Crystal record: V2TaNbC4 (Pmmm)

This crystal was derived from Ti2TaNbC4 (Pmmm; itself made from TaC by substitution) by replacing Ti by V.

The geometry is from r2SCAN (our DFT code, 500 eV cutoff) under symmetry constraints. Values from the hybrid HSE06 (our DFT code) and PBEsol (our DFT code) follow a separate relaxation.

Computing times, on virtual CPUs of a shared AMD EPYC server
Method | k-points | One run
r2SCAN (our DFT code) | 12×9×6 | 44 s on 1 CPU
r2SCAN (VASP) | 12×9×6 | not given
PBEsol (our DFT code) | 12×9×6 | 37 s on 1 CPU
r2SCAN+SOC (our DFT code) | 12×9×6 | 52 s on 2 CPUs
HSE06 (our DFT code) | 10×7×5 | 31 s on 4 CPUs
One run is the wall time to compute the 8-atom cell from scratch, at fixed geometry with those k-points, plus any analysis of its bands, orbitals and charges, which differs between methods.

The formation energy's elemental references include diamond-cubic C. HSE06 tends to make a metal's bands too wide and its moments too large, so a GGA is often nearer to measurement. The density of states is a broadened average over interpolated bands, and can be 20% or more from the value at the Fermi level itself.

The crystal is orthorhombic (Pmmm). Its primitive cell in JSON:
{"lattice_angstrom": [[3.0724, 0.0, 0.0], [0.0, 4.3223, 0.0], [0.0, 0.0, 6.146]], "species": ["C", "C", "C", "C", "V", "V", "Nb", "Ta"], "fractional": [[0.0, 0.5, 0.2482], [0.0, 0.5, 0.7518], [0.5, 0.0, 0.0], [0.5, 0.0, 0.5], [0.0, 0.0, 0.7452], [0.0, 0.0, 0.2548], [0.5, 0.5, 0.5], [0.5, 0.5, 0.0]]}

At 0 K, PBEsol finds an imaginary vibration in a supercell of 192 atoms, which may only come from too few k-points.

Formation energy (eV/atom): r2SCAN gives −0.591, HSE06 gives −0.561, PBEsol gives −0.526
Volume per atom (Å³): r2SCAN gives 10.20, HSE06 gives 10.01, PBEsol gives 10.01
Bulk modulus (GPa): PBEsol gives 320
Density of states at E_F (states/eV per atom): r2SCAN gives 0.50, HSE06 gives 0.37, PBEsol gives 0.50
Shear modulus (GPa): PBEsol gives 219

It has no band gap in r2SCAN, and the states at the Fermi level are mainly V d. It has none in HSE06 either. The machine-learned potential PET-OMAD-S disagrees on the shear modulus, giving 145 GPa.